Relaxed structures: Hf3Ti2S4Se6

In a sheet of Hf3Ti2S4Se6, one Ti atom in 4 (next to 1 S and 5 Se) was replaced by V, Ga or Nb. All runs used one cell of 30 atoms, in which the atoms and the in-plane lattice relaxed.

A sheet of Hf3Ti2S4Se6, relaxed in HISS (doubtful):
30
Lattice="-1.8182 -15.7453 0 7.2781 -0.0006 0 0 0 16.2539" pbc="T T F"
Se 0.003 -14.842 6.569
Se 3.642 -14.843 6.569
Se 1.82 -11.531 6.558
Se 5.459 -11.531 6.558
Se 1.82 -5.272 6.644
Se 5.459 -5.272 6.644
Se 0.002 -8.278 6.658
Se 3.641 -8.279 6.658
S 0.001 -2.059 6.758
S 3.64 -2.059 6.758
Hf 0.001 -12.69 8.117
Hf 3.64 -12.691 8.117
Ti -0.001 -0.064 8.114
Ti 3.638 -0.065 8.114
Hf 1.816 -9.415 8.199
Hf 5.455 -9.415 8.199
Ti 0 -6.22 8.186
Ti 3.64 -6.221 8.186
Hf 1.819 -3.106 8.182
Hf 5.458 -3.106 8.182
S 1.82 -13.792 9.467
S 5.459 -13.793 9.467
S 1.821 -0.955 9.483
S 5.46 -0.955 9.483
S 0 -4.212 9.553
S 3.64 -4.212 9.553
Se 1.821 -7.216 9.689
Se 5.46 -7.217 9.689
Se 0.002 -10.565 9.752
Se 3.641 -10.565 9.752

A sheet of Hf3Ti2S4Se6, relaxed in HSE06 (doubtful):
30
Lattice="-1.8182 -15.7255 0 7.2765 -0.0004 0 0 0 16.2539" pbc="T T F"
Se 1.82 -11.516 6.542
Se 5.458 -11.516 6.542
Se 0.001 -14.822 6.553
Se 3.639 -14.822 6.553
Se 0.002 -8.269 6.643
Se 3.641 -8.269 6.643
Se 1.819 -5.266 6.634
Se 5.457 -5.266 6.634
S -0.001 -2.06 6.746
S 3.637 -2.06 6.746
Hf 0 -12.675 8.115
Hf 3.639 -12.675 8.115
Ti 3.628 -0.064 8.117
Ti 7.267 -0.064 8.117
Hf 1.821 -9.403 8.198
Hf 5.459 -9.403 8.198
Ti 0.01 -6.212 8.189
Ti 3.649 -6.212 8.189
Hf 1.819 -3.102 8.183
Hf 5.457 -3.103 8.183
S 1.818 -13.773 9.48
S 5.457 -13.773 9.48
S 1.819 -0.953 9.495
S 5.457 -0.953 9.495
S 0.001 -4.206 9.568
S 3.639 -4.207 9.568
Se 1.819 -7.208 9.701
Se 5.457 -7.209 9.701
Se 0.001 -10.552 9.764
Se 3.64 -10.552 9.764

V substituting for Ti (next to 1 S and 5 Se) in a sheet of Hf3Ti2S4Se6, 1 in 4, spin-polarized, relaxed in r2SCAN:
30
Lattice="-1.8115 -15.737 0 7.2536 -0.0009 0 0 0 16.2539" pbc="T T F"
Se -0.002 -14.821 6.54
Se 3.627 -14.825 6.54
Se 1.814 -11.517 6.534
Se 5.445 -11.511 6.532
Se 3.622 -8.265 6.633
Se 0 -8.25 6.638
Se 1.793 -5.265 6.646
Se 5.443 -5.264 6.633
S 0.003 -2.09 6.746
S 3.626 -2.067 6.757
Hf 0.009 -12.694 8.107
Hf 3.621 -12.691 8.103
Ti 0.009 -0.051 8.087
Ti 3.641 -0.115 8.141
Hf 1.811 -9.383 8.192
Hf 5.443 -9.409 8.178
V -0.016 -6.229 8.219
Ti 3.62 -6.199 8.192
Hf 1.8 -3.122 8.206
Hf 5.455 -3.132 8.199
S 1.817 -13.758 9.478
S 5.442 -13.777 9.472
S 1.813 -0.956 9.5
S 5.443 -0.959 9.499
S 0.003 -4.204 9.588
S 3.63 -4.216 9.586
Se 3.632 -10.557 9.746
Se 1.811 -7.228 9.715
Se 5.466 -7.226 9.699
Se -0.003 -10.552 9.751

V substituting for Ti (next to 1 S and 5 Se) in a sheet of Hf3Ti2S4Se6, 1 in 4, spin-polarized, relaxed in PBEsol:
30
Lattice="-1.7842 -15.3343 0 7.1227 0.0016 0 0 0 16.2539" pbc="T T F"
Se -0.007 -14.453 6.532
Se 3.562 -14.453 6.533
Se 1.778 -11.221 6.509
Se 5.338 -11.212 6.505
Se -0.01 -8.028 6.577
Se 3.545 -8.048 6.581
Se 5.346 -5.152 6.599
Se 1.756 -5.145 6.619
S 0.006 -2.046 6.724
S 3.563 -2.029 6.739
Hf 0.006 -12.369 8.112
Hf 3.545 -12.353 8.118
Ti 0.004 -0.055 8.119
Ti 3.581 -0.118 8.146
Hf 1.756 -9.108 8.184
Hf 5.338 -9.149 8.164
V -0.023 -6.064 8.175
Ti 3.552 -6.049 8.207
Hf 1.765 -3.054 8.215
Hf 5.374 -3.074 8.201
S 1.779 -13.398 9.515
S 5.34 -13.413 9.508
S 1.784 -0.93 9.53
S 5.35 -0.938 9.529
S 0.01 -4.13 9.628
S 3.571 -4.113 9.619
Se 1.765 -7.018 9.731
Se 5.377 -7.016 9.708
Se -0.012 -10.263 9.767
Se 3.561 -10.256 9.765

Nb substituting for Ti (next to 1 S and 5 Se) in a sheet of Hf3Ti2S4Se6, 1 in 4, relaxed in r2SCAN:
30
Lattice="-1.8165 -15.7504 0 7.2777 -0.0013 0 0 0 16.2539" pbc="T T F"
Se 3.636 -14.829 6.55
Se 0 -14.828 6.554
Se 1.818 -11.536 6.557
Se 5.462 -11.537 6.556
Se 0.001 -8.307 6.62
Se 3.64 -8.295 6.64
Se 1.831 -5.246 6.593
Se 5.45 -5.245 6.595
S 0.001 -2.069 6.73
S 3.64 -2.062 6.725
Hf 0 -12.703 8.132
Hf 3.642 -12.714 8.123
Ti 0.016 -0.066 8.111
Ti 3.649 -0.061 8.129
Hf 1.831 -9.437 8.205
Hf 5.451 -9.433 8.205
Nb 0 -6.237 8.205
Ti 3.639 -6.215 8.165
Hf 1.832 -3.095 8.163
Hf 5.445 -3.092 8.165
S 1.823 -13.784 9.498
S 5.459 -13.787 9.494
S 1.816 -0.968 9.498
S 5.457 -0.966 9.498
S 0 -4.18 9.582
S 3.639 -4.202 9.56
Se 1.837 -7.251 9.735
Se 5.44 -7.252 9.736
Se 0 -10.563 9.766
Se 3.639 -10.567 9.769

Nb substituting for Ti (next to 1 S and 5 Se) in a sheet of Hf3Ti2S4Se6, 1 in 4, relaxed in PBEsol:
30
Lattice="-1.7676 -15.4252 0 7.142 -0.0082 0 0 0 16.2539" pbc="T T F"
Se -0.008 -14.528 6.534
Se 3.564 -14.526 6.534
Se 1.798 -11.306 6.528
Se 5.391 -11.287 6.524
Se 0.01 -8.117 6.577
Se 3.571 -8.137 6.598
Se 5.336 -5.15 6.571
Se 1.808 -5.133 6.57
S 0.001 -2.04 6.708
S 3.586 -2.002 6.717
Hf 3.566 -12.476 8.122
Hf 0.014 -12.422 8.142
Ti 0.074 -0.028 8.091
Hf 5.349 -9.261 8.189
Hf 1.819 -9.219 8.198
Nb -0.02 -6.158 8.204
Ti 3.583 -6.062 8.154
Hf 1.778 -3.057 8.167
Hf 5.365 -3.029 8.18
Ti 3.607 -0.11 8.168
S 1.812 -13.481 9.529
S 5.372 -13.52 9.516
S 5.344 -0.953 9.536
S 1.78 -0.94 9.522
S 0.011 -4.091 9.608
S 3.572 -4.148 9.583
Se -0.002 -10.349 9.784
Se 3.582 -10.333 9.792
Se 1.805 -7.109 9.753
Se 5.34 -7.1 9.757

Nb substituting for Ti (next to 1 S and 5 Se) in a sheet of Hf3Ti2S4Se6, 1 in 4, relaxed in HSE06 (doubtful):
30
Lattice="-1.8104 -15.7083 0 7.246 -0.0005 0 0 0 16.2539" pbc="T T F"
Se 1.81 -11.506 6.544
Se 5.437 -11.506 6.544
Se 0 -14.8 6.556
Se 3.623 -14.803 6.551
Se 0.001 -8.28 6.605
Se 3.624 -8.262 6.627
Se 1.824 -5.239 6.594
Se 5.422 -5.237 6.595
S 0 -2.057 6.738
S 3.623 -2.051 6.732
Hf -0.001 -12.665 8.131
Hf 3.624 -12.672 8.122
Ti 0.004 -0.066 8.12
Ti 3.624 -0.057 8.125
Hf 1.821 -9.406 8.196
Hf 5.429 -9.403 8.196
Nb 0.002 -6.22 8.191
Ti 3.623 -6.206 8.17
Hf 1.822 -3.09 8.173
Hf 5.424 -3.09 8.175
S 1.813 -13.756 9.501
S 5.434 -13.758 9.499
S 1.811 -0.952 9.501
S 5.434 -0.951 9.501
S 0 -4.181 9.592
S 3.623 -4.201 9.571
Se 1.83 -7.22 9.731
Se 5.417 -7.22 9.732
Se 0.001 -10.53 9.772
Se 3.624 -10.538 9.773
